Relaxed structures: MgBeSnPbAs4

The Pb and Sn atoms of MgBeSnPbAs4 were arranged in different patterns on the sites that they share. All patterns used one cell of 24 atoms with 6 of these sites, and the atoms and the lattice relaxed.

MgBeSnPbAs4 (C2), I-4 order, relaxed in PBEsol (VASP):
{"group": "C2", "cell": {"a": 8.194, "b": 11.991, "c": 5.8, "beta": 134.91}, "sites": [["As", "4c", 0.2131, 0.1379, 0.9462], ["As", "4c", 0.2322, 0.3625, 0.5194], ["Be", "2b", 0, 0.2495, 0.5], ["Mg", "2a", 0, 0.9997, 0], ["Pb", "2a", 0, 0.4999, 0], ["Sn", "2b", 0, 0.7501, 0.5]]}
